Crystal record: Cs2Ni3TiF12 (R-3m)

The starting structure is that of Cs2Cu3ZrF12 (R-3m), with Cu replaced by Ni, and Zr replaced by Ti.

VASP relaxed the atoms and the lattice in PBE+U, with PBE PAW potentials (F, Ti_pv, Ni_pv, Cs_sv), a 520 eV cutoff, Gaussian smearing of 0.05 eV, U = 6.2 eV on Ni d and 4×4×4 k-points along the computed cell's own vectors. r2SCAN was run once at that geometry, with no U, from the same starting spins. The spins are collinear and spin–orbit coupling is left out, so no moment has an orbital part. An atom's moment is the part within a sphere round it, so the atoms' moments needn't add up to the cell's. In a test, such moments on V to Ni lay typically 0.2 to 0.4 μB from measured ordered moments. In a test, a search of spin orders like the one below ended with antiparallel spins for three in four known antiferromagnets, and with parallel ones for seven in eight ferromagnets.

Computing times, on virtual CPUs of a shared Intel Xeon server
Method | k-points | Work | Runs | Total CPU time
PBE+U (VASP) | 4×4×4 | 1 cell of 18 atoms, relaxed | 5 | 3 h
r2SCAN (VASP) | 4×4×4 | 1 cell of 18 atoms, fixed geometry | 1 | 88 min
A total includes any relaxation, mostly from another method's geometry, and further runs for band edges, spin states, other properties or references, whose cells and meshes can differ.

The PBE+U formation energy is against the pure elements, each relaxed by the same method but with no U on Ni. It includes the fitted corrections of Wang et al. (2021) that the Materials Project uses: −0.462 eV for each F and −2.541 eV for each Ni. In a test on known compounds, such values lay typically 0.05 eV per atom from measured enthalpies, and over 0.18 in one case of ten. It doesn't show whether the crystal is stable against other compounds.

Net spin moment of the 18-atom cell: PBE+U gives 2.00 μB, r2SCAN gives 2.00 μB
Formation energy: PBE+U gives −2.934 eV/atom
Volume: PBE+U gives 16.25 Å³ per atom

In PBE+U the state given has antiparallel spins that don't cancel, and a gap at the computed k-points. Its spins started with sizes of 3 μB on Ni. The crystal was first relaxed from a start with parallel spins, and one other pattern of signs was then tried at that geometry. That lay 7 meV per atom of Ni below the first state, so it was relaxed in its turn and is the one given. The first had parallel spins, with a net moment of 6.00 μB for this cell. So small a difference leaves the true order open. The relaxation kept the symmetry of the atoms and their starting spins. Any distortions of under 0.02 Å were then averaged out.

The crystal is trigonal (R-3m). Its 18-atom cell in fractional coordinates:
a, b, c = 7.53, 7.53, 7.53 Å; α, β, γ = 58.63°, 58.63°, 58.63°
F 0.4353 0.4353 0.8012
F 0.8012 0.4353 0.4353
F 0.4353 0.8012 0.4353
F 0.5647 0.1988 0.5647
F 0.5647 0.5647 0.1988
F 0.1988 0.5647 0.5647
F 0.5704 0.1786 0.1786
F 0.1786 0.1786 0.5704
F 0.1786 0.5704 0.1786
F 0.8214 0.4296 0.8214
F 0.4296 0.8214 0.8214
F 0.8214 0.8214 0.4296
Ti 0.5 0.5 0.5
Ni 0 0.5 0.5
Ni 0.5 0 0.5
Ni 0.5 0.5 0
Cs 0.8888 0.8888 0.8888
Cs 0.1112 0.1112 0.1112

Spin moments in μB, in the same order of atoms:
PBE+U: −0.01 0.01 0.01 0.01 −0.01 0.01 0.00 0.04 0.00 0.00 0.00 0.04 0.01 1.84 1.84 −1.84 0.00 0.00
r2SCAN: −0.02 0.02 0.02 0.02 −0.02 0.02 0.00 0.07 0.00 0.00 0.00 0.07 0.01 1.76 1.76 −1.75 0.00 0.00